Relaxed structures: La4GaSn3

In La4GaSn3, one Ga atom in 4 was replaced by Si, Zn or Pb. All runs used one cell of 32 atoms, in which the atoms and the lattice relaxed.

La4GaSn3 (Pmm2), relaxed in r2SCAN:
{"group": "Pmm2", "cell": {"a": 4.402, "b": 4.807, "c": 11.876}, "sites": [["Ga", "1a", 0, 0, 0.2757], ["La", "1a", 0, 0, 0.9994], ["La", "1b", 0, 0.5, 0.4882], ["La", "1c", 0.5, 0, 0.7183], ["La", "1d", 0.5, 0.5, 0.2207], ["Sn", "1b", 0, 0.5, 0.7685], ["Sn", "1c", 0.5, 0, 0.4295], ["Sn", "1d", 0.5, 0.5, 0.9416]]}

La4GaSn3 (Pmm2), relaxed in PBEsol:
{"group": "Pmm2", "cell": {"a": 4.341, "b": 4.726, "c": 11.728}, "sites": [["Ga", "1a", 0, 0, 0.2756], ["La", "1a", 0, 0, 0.0006], ["La", "1b", 0, 0.5, 0.4887], ["La", "1c", 0.5, 0, 0.717], ["La", "1d", 0.5, 0.5, 0.22], ["Sn", "1b", 0, 0.5, 0.7693], ["Sn", "1c", 0.5, 0, 0.43], ["Sn", "1d", 0.5, 0.5, 0.9406]]}

La4GaSn3 (Pmm2), relaxed in HSE06:
{"group": "Pmm2", "cell": {"a": 4.386, "b": 4.795, "c": 11.872}, "sites": [["Ga", "1a", 0, 0, 0.2757], ["La", "1a", 0, 0, 0.999], ["La", "1b", 0, 0.5, 0.4891], ["La", "1c", 0.5, 0, 0.718], ["La", "1d", 0.5, 0.5, 0.2203], ["Sn", "1b", 0, 0.5, 0.7695], ["Sn", "1c", 0.5, 0, 0.4295], ["Sn", "1d", 0.5, 0.5, 0.9407]]}

La4GaSn3 (Pmm2), relaxed in HISS:
{"group": "Pmm2", "cell": {"a": 4.379, "b": 4.801, "c": 11.859}, "sites": [["Ga", "1a", 0, 0, 0.2765], ["La", "1a", 0, 0, 0.9988], ["La", "1b", 0, 0.5, 0.4891], ["La", "1c", 0.5, 0, 0.7179], ["La", "1d", 0.5, 0.5, 0.2203], ["Sn", "1b", 0, 0.5, 0.7702], ["Sn", "1c", 0.5, 0, 0.4288], ["Sn", "1d", 0.5, 0.5, 0.9401]]}

Si substituting for Ga in La4GaSn3 (Pmm2), 1 in 4, relaxed in r2SCAN:
{"group": "Fmm2", "cell": {"a": 9.599, "b": 17.556, "c": 23.737}, "sites": [["Ga", "4a", 0, 0, 0.3623], ["Ga", "8c", 0, 0.2494, 0.3628], ["La", "4a", 0, 0, 0.5009], ["La", "4a", 0, 0, 0.9985], ["La", "8b", 0.25, 0.25, 0.2561], ["La", "8c", 0, 0.1243, 0.6412], ["La", "8c", 0, 0.1255, 0.1411], ["La", "8c", 0, 0.2499, 0.5002], ["La", "8d", 0.249, 0, 0.7555], ["La", "16e", 0.2468, 0.123, 0.8896], ["Si", "4a", 0, 0, 0.863], ["Sn", "8b", 0.25, 0.25, 0.1153], ["Sn", "8c", 0, 0.125, 0.2859], ["Sn", "8c", 0, 0.1253, 0.7845], ["Sn", "8d", 0.2488, 0, 0.1158], ["Sn", "16e", 0.2499, 0.125, 0.0291]]}

Si substituting for Ga in La4GaSn3 (Pmm2), 1 in 4, relaxed in PBEsol:
{"group": "Fmm2", "cell": {"a": 9.447, "b": 17.311, "c": 23.431}, "sites": [["Ga", "4a", 0, 0, 0.3623], ["Ga", "8c", 0, 0.2497, 0.3632], ["La", "4a", 0, 0, 0.5002], ["La", "4a", 0, 0, 0.9976], ["La", "8b", 0.25, 0.25, 0.2561], ["La", "8c", 0, 0.1243, 0.6416], ["La", "8c", 0, 0.1253, 0.1417], ["La", "8c", 0, 0.2499, 0.5], ["La", "8d", 0.2495, 0, 0.7551], ["La", "16e", 0.2474, 0.1227, 0.8899], ["Si", "4a", 0, 0, 0.8619], ["Sn", "8b", 0.25, 0.25, 0.1154], ["Sn", "8c", 0, 0.1249, 0.7846], ["Sn", "8c", 0, 0.1251, 0.2854], ["Sn", "8d", 0.2488, 0, 0.1152], ["Sn", "16e", 0.2497, 0.1251, 0.0296]]}

Si substituting for Ga in La4GaSn3 (Pmm2), 1 in 4, relaxed in HSE06:
{"group": "Fmm2", "cell": {"a": 9.574, "b": 17.489, "c": 23.708}, "sites": [["Ga", "4a", 0, 0, 0.3623], ["Ga", "8c", 0, 0.2492, 0.3629], ["La", "4a", 0, 0, 0.5012], ["La", "4a", 0, 0, 0.9986], ["La", "8b", 0.25, 0.25, 0.2558], ["La", "8c", 0, 0.1243, 0.6414], ["La", "8c", 0, 0.1255, 0.1412], ["La", "8c", 0, 0.2497, 0.5004], ["La", "8d", 0.249, 0, 0.7552], ["La", "16e", 0.2464, 0.1226, 0.8897], ["Si", "4a", 0, 0, 0.8626], ["Sn", "8b", 0.25, 0.25, 0.1147], ["Sn", "8c", 0, 0.125, 0.2858], ["Sn", "8c", 0, 0.1252, 0.7846], ["Sn", "8d", 0.2487, 0, 0.1155], ["Sn", "16e", 0.2498, 0.125, 0.0295]]}

Si substituting for Ga in La4GaSn3 (Pmm2), 1 in 4, relaxed in HISS:
{"group": "Fmm2", "cell": {"a": 9.587, "b": 17.457, "c": 23.686}, "sites": [["Ga", "4a", 0, 0, 0.3619], ["Ga", "8c", 0, 0.2492, 0.3625], ["La", "4a", 0, 0, 0.5012], ["La", "4a", 0, 0, 0.9987], ["La", "8b", 0.25, 0.25, 0.2557], ["La", "8c", 0, 0.1243, 0.6414], ["La", "8c", 0, 0.1255, 0.1413], ["La", "8c", 0, 0.2499, 0.5005], ["La", "8d", 0.2489, 0, 0.7552], ["La", "16e", 0.2465, 0.1229, 0.8897], ["Si", "4a", 0, 0, 0.8622], ["Sn", "8b", 0.25, 0.25, 0.1144], ["Sn", "8c", 0, 0.125, 0.2862], ["Sn", "8c", 0, 0.1252, 0.785], ["Sn", "8d", 0.2488, 0, 0.1151], ["Sn", "16e", 0.2499, 0.1249, 0.0298]]}

Zn substituting for Ga in La4GaSn3 (Pmm2), 1 in 4, relaxed in r2SCAN:
{"group": "Fmm2", "cell": {"a": 9.584, "b": 17.664, "c": 23.77}, "sites": [["Ga", "4a", 0, 0, 0.6374], ["Ga", "8c", 0, 0.2493, 0.6382], ["La", "4a", 0, 0, 0.5005], ["La", "4a", 0, 0, 0.9995], ["La", "8b", 0.25, 0.25, 0.2441], ["La", "8c", 0, 0.1242, 0.859], ["La", "8c", 0, 0.1249, 0.3592], ["La", "8c", 0, 0.2494, 0.4994], ["La", "8d", 0.2499, 0, 0.7439], ["La", "16e", 0.2489, 0.1268, 0.1101], ["Sn", "8b", 0.25, 0.25, 0.3838], ["Sn", "8c", 0, 0.1244, 0.7143], ["Sn", "8c", 0, 0.1253, 0.215], ["Sn", "8d", 0.2496, 0, 0.3844], ["Sn", "16e", 0.2496, 0.125, 0.9706], ["Zn", "4a", 0, 0, 0.1404]]}

Zn substituting for Ga in La4GaSn3 (Pmm2), 1 in 4, relaxed in PBEsol:
{"group": "Fmm2", "cell": {"a": 9.424, "b": 17.413, "c": 23.466}, "sites": [["Ga", "4a", 0, 0, 0.6373], ["Ga", "8c", 0, 0.2492, 0.6382], ["La", "4a", 0, 0, 0], ["La", "4a", 0, 0, 0.5009], ["La", "8b", 0.25, 0.25, 0.2445], ["La", "8c", 0, 0.1244, 0.8583], ["La", "8c", 0, 0.125, 0.3585], ["La", "8c", 0, 0.2496, 0.5004], ["La", "8d", 0.2499, 0, 0.2441], ["La", "16e", 0.2484, 0.1268, 0.1097], ["Sn", "8b", 0.25, 0.25, 0.3845], ["Sn", "8c", 0, 0.1244, 0.7146], ["Sn", "8c", 0, 0.1254, 0.2153], ["Sn", "8d", 0.2495, 0, 0.3847], ["Sn", "16e", 0.2497, 0.125, 0.9701], ["Zn", "4a", 0, 0, 0.1403]]}

Zn substituting for Ga in La4GaSn3 (Pmm2), 1 in 4, relaxed in HSE06:
{"group": "Fmm2", "cell": {"a": 9.557, "b": 17.603, "c": 23.79}, "sites": [["Ga", "4a", 0, 0, 0.3629], ["Ga", "8c", 0, 0.2494, 0.3616], ["La", "4a", 0, 0, 0.0013], ["La", "4a", 0, 0, 0.4995], ["La", "8b", 0.25, 0.25, 0.2553], ["La", "8c", 0, 0.1241, 0.1412], ["La", "8c", 0, 0.1249, 0.6409], ["La", "8c", 0, 0.2496, 0.501], ["La", "8d", 0.2497, 0, 0.2549], ["La", "16e", 0.2496, 0.1279, 0.8903], ["Sn", "8b", 0.25, 0.25, 0.116], ["Sn", "8c", 0, 0.1241, 0.2855], ["Sn", "8c", 0, 0.1251, 0.7849], ["Sn", "8d", 0.2495, 0, 0.6145], ["Sn", "16e", 0.2497, 0.1252, 0.03], ["Zn", "4a", 0, 0, 0.8601]]}

Zn substituting for Ga in La4GaSn3 (Pmm2), 1 in 4, relaxed in HISS:
{"group": "Fmm2", "cell": {"a": 9.57, "b": 17.576, "c": 23.769}, "sites": [["Ga", "4a", 0, 0, 0.6376], ["Ga", "8c", 0, 0.2495, 0.6388], ["La", "4a", 0, 0, 0.5004], ["La", "4a", 0, 0, 0.9987], ["La", "8b", 0.25, 0.25, 0.2447], ["La", "8c", 0, 0.1241, 0.8588], ["La", "8c", 0, 0.1249, 0.3591], ["La", "8c", 0, 0.2496, 0.4989], ["La", "8d", 0.2495, 0, 0.7452], ["La", "16e", 0.2498, 0.1278, 0.1097], ["Sn", "8b", 0.25, 0.25, 0.3844], ["Sn", "8c", 0, 0.1241, 0.7141], ["Sn", "8c", 0, 0.125, 0.2147], ["Sn", "8d", 0.2495, 0, 0.3858], ["Sn", "16e", 0.2498, 0.1252, 0.9697], ["Zn", "4a", 0, 0, 0.1402]]}

Pb substituting for Ga in La4GaSn3 (Pmm2), 1 in 4, relaxed in r2SCAN:
{"group": "Fmm2", "cell": {"a": 9.629, "b": 17.668, "c": 23.865}, "sites": [["Ga", "4a", 0, 0, 0.3626], ["Ga", "8c", 0, 0.2492, 0.8607], ["La", "4a", 0, 0, 0.0066], ["La", "4a", 0, 0, 0.5013], ["La", "8b", 0.25, 0.25, 0.2545], ["La", "8c", 0, 0.1253, 0.6406], ["La", "8c", 0, 0.1257, 0.1411], ["La", "8c", 0, 0.2487, 0.0002], ["La", "8d", 0.2496, 0, 0.7555], ["La", "16e", 0.2449, 0.129, 0.3896], ["Pb", "4a", 0, 0, 0.8699], ["Sn", "8b", 0.25, 0.25, 0.1148], ["Sn", "8c", 0, 0.1245, 0.2853], ["Sn", "8c", 0, 0.1287, 0.7816], ["Sn", "8d", 0.2497, 0, 0.6164], ["Sn", "16e", 0.2488, 0.1253, 0.5291]]}

Pb substituting for Ga in La4GaSn3 (Pmm2), 1 in 4, relaxed in PBEsol:
{"group": "Fmm2", "cell": {"a": 9.477, "b": 17.425, "c": 23.552}, "sites": [["Ga", "4a", 0, 0, 0.3625], ["Ga", "8c", 0, 0.2485, 0.8609], ["La", "4a", 0, 0, 0.0064], ["La", "4a", 0, 0, 0.5006], ["La", "8b", 0.25, 0.25, 0.2544], ["La", "8c", 0, 0.1253, 0.641], ["La", "8c", 0, 0.1255, 0.1416], ["La", "8c", 0, 0.2486, 0.9996], ["La", "8d", 0.2498, 0, 0.2552], ["La", "16e", 0.2438, 0.1294, 0.3899], ["Pb", "4a", 0, 0, 0.8696], ["Sn", "8b", 0.25, 0.25, 0.1148], ["Sn", "8c", 0, 0.1247, 0.2848], ["Sn", "8c", 0, 0.128, 0.7817], ["Sn", "8d", 0.2494, 0, 0.6158], ["Sn", "16e", 0.2486, 0.1252, 0.5295]]}

Pb substituting for Ga in La4GaSn3 (Pmm2), 1 in 4, relaxed in HSE06:
{"group": "Fmm2", "cell": {"a": 9.606, "b": 17.597, "c": 23.837}, "sites": [["Ga", "4a", 0, 0, 0.6373], ["Ga", "8c", 0, 0.2492, 0.1392], ["La", "4a", 0, 0, 0.4986], ["La", "4a", 0, 0, 0.9941], ["La", "8b", 0.25, 0.25, 0.2456], ["La", "8c", 0, 0.1252, 0.3591], ["La", "8c", 0, 0.1256, 0.8587], ["La", "8c", 0, 0.2489, 0.9994], ["La", "8d", 0.2497, 0, 0.245], ["La", "16e", 0.2453, 0.1287, 0.6102], ["Pb", "4a", 0, 0, 0.1308], ["Sn", "8b", 0.25, 0.25, 0.3855], ["Sn", "8c", 0, 0.1245, 0.7146], ["Sn", "8c", 0, 0.1285, 0.2184], ["Sn", "8d", 0.2499, 0, 0.3843], ["Sn", "16e", 0.2489, 0.1252, 0.4705]]}

Pb substituting for Ga in La4GaSn3 (Pmm2), 1 in 4, relaxed in HISS:
{"group": "Fmm2", "cell": {"a": 9.618, "b": 17.569, "c": 23.81}, "sites": [["Ga", "4a", 0, 0, 0.6377], ["Ga", "8c", 0, 0.2494, 0.1395], ["La", "4a", 0, 0, 0.4986], ["La", "4a", 0, 0, 0.9942], ["La", "8b", 0.25, 0.25, 0.2456], ["La", "8c", 0, 0.1252, 0.3591], ["La", "8c", 0, 0.1257, 0.8587], ["La", "8c", 0, 0.249, 0.9994], ["La", "8d", 0.2496, 0, 0.245], ["La", "16e", 0.2454, 0.1286, 0.6102], ["Pb", "4a", 0, 0, 0.1312], ["Sn", "8b", 0.25, 0.25, 0.3858], ["Sn", "8c", 0, 0.1245, 0.7143], ["Sn", "8c", 0, 0.1287, 0.2181], ["Sn", "8d", 0.2499, 0, 0.3847], ["Sn", "16e", 0.249, 0.1252, 0.4702]]}
